Relaxed structures: AgInTe2

Biaxial strain was applied to AgInTe2 in the (0001) plane. Positive strain is tensile. Indices refer to the conventional cell of the ordered crystal (P3m1). The atoms and the rest of the lattice relaxed, so that the only stress is the imposed one.

AgInTe2 (P3m1), -1.6% biaxial strain in the (0001) plane, relaxed in PBEsol (VASP):
{"group": "P3m1", "cell": {"a": 4.486, "c": 7.482}, "sites": [["Ag", "1b", "1/3", "2/3", 0.0197], ["In", "1a", 0, 0, 0.473], ["Te", "1a", 0, 0, 0.1094], ["Te", "1b", "1/3", "2/3", 0.6439]]}

AgInTe2 (P3m1), -0.8% biaxial strain in the (0001) plane, relaxed in PBEsol (VASP):
{"group": "P3m1", "cell": {"a": 4.522, "c": 7.431}, "sites": [["Ag", "1b", "1/3", "2/3", 0.0231], ["In", "1a", 0, 0, 0.4734], ["Te", "1a", 0, 0, 0.1067], ["Te", "1b", "1/3", "2/3", 0.6428]]}

AgInTe2 (P3m1), +0.8% biaxial strain in the (0001) plane, relaxed in PBEsol (VASP):
{"group": "P3m1", "cell": {"a": 4.595, "c": 7.336}, "sites": [["Ag", "1b", "1/3", "2/3", 0.0287], ["In", "1a", 0, 0, 0.4746], ["Te", "1a", 0, 0, 0.1021], ["Te", "1b", "1/3", "2/3", 0.6406]]}

AgInTe2 (P3m1), +1.6% biaxial strain in the (0001) plane, relaxed in PBEsol (VASP):
{"group": "P3m1", "cell": {"a": 4.631, "c": 7.291}, "sites": [["Ag", "1b", "1/3", "2/3", 0.0312], ["In", "1a", 0, 0, 0.4754], ["Te", "1a", 0, 0, 0.0999], ["Te", "1b", "1/3", "2/3", 0.6395]]}

AgInTe2 (P3m1), +1.6% biaxial strain in the (0001) plane, other dimensions held, relaxed in PBEsol (VASP):
{"group": "P3m1", "cell": {"a": 4.631, "c": 7.382}, "sites": [["Ag", "1b", "1/3", "2/3", 0.0292], ["In", "1a", 0, 0, 0.4746], ["Te", "1a", 0, 0, 0.1026], ["Te", "1b", "1/3", "2/3", 0.6396]]}
